Relaxed structures: HfWTi2O8

Biaxial strain was applied to HfWTi2O8 in the (110) plane. Positive strain is tensile. The atoms and the rest of the lattice relaxed, so that the only stress is the imposed one.

HfWTi2O8 (P-4m2), +1% biaxial strain in the (110) plane, spin-polarized, relaxed in PBE (VASP):
{"group": "C222", "cell": {"a": 5.494, "b": 5.606, "c": 9.894}, "sites": [["Hf", "2a", 0, 0, 0], ["O", "4i", 0, 0, 0.2169], ["O", "4j", 0, 0.5, 0.2992], ["O", "4k", 0.25, 0.25, 0.0541], ["O", "4k", 0.25, 0.25, 0.4696], ["Ti", "4k", 0.25, 0.25, 0.2531], ["W", "2c", 0, 0.5, 0.5]]}

HfWTi2O8 (P-4m2), +2% biaxial strain in the (110) plane, spin-polarized, relaxed in PBE (VASP):
{"group": "C222", "cell": {"a": 5.434, "b": 5.661, "c": 9.992}, "sites": [["Hf", "2a", 0, 0, 0], ["O", "4i", 0, 0, 0.2152], ["O", "4j", 0, 0.5, 0.3014], ["O", "4k", 0.25, 0.25, 0.0546], ["O", "4k", 0.25, 0.25, 0.4678], ["Ti", "4k", 0.25, 0.25, 0.2524], ["W", "2c", 0, 0.5, 0.5]]}

HfWTi2O8 (P-4m2), +3% biaxial strain in the (110) plane, spin-polarized, relaxed in PBE (VASP):
{"group": "C222", "cell": {"a": 5.371, "b": 5.717, "c": 10.09}, "sites": [["Hf", "2a", 0, 0, 0], ["O", "4i", 0, 0, 0.2137], ["O", "4j", 0, 0.5, 0.3034], ["O", "4k", 0.25, 0.25, 0.0553], ["O", "4k", 0.25, 0.25, 0.4664], ["Ti", "4k", 0.25, 0.25, 0.2519], ["W", "2c", 0, 0.5, 0.5]]}

HfWTi2O8 (P-4m2), +3% biaxial strain in the (110) plane, other dimensions held, spin-polarized, relaxed in PBE (VASP):
{"group": "C222", "cell": {"a": 5.55, "b": 5.717, "c": 10.09}, "sites": [["Hf", "2a", 0, 0, 0], ["O", "4i", 0, 0, 0.2133], ["O", "4j", 0, 0.5, 0.3039], ["O", "4k", 0.25, 0.25, 0.0544], ["O", "4k", 0.25, 0.25, 0.4663], ["Ti", "4k", 0.25, 0.25, 0.2514], ["W", "2c", 0, 0.5, 0.5]]}
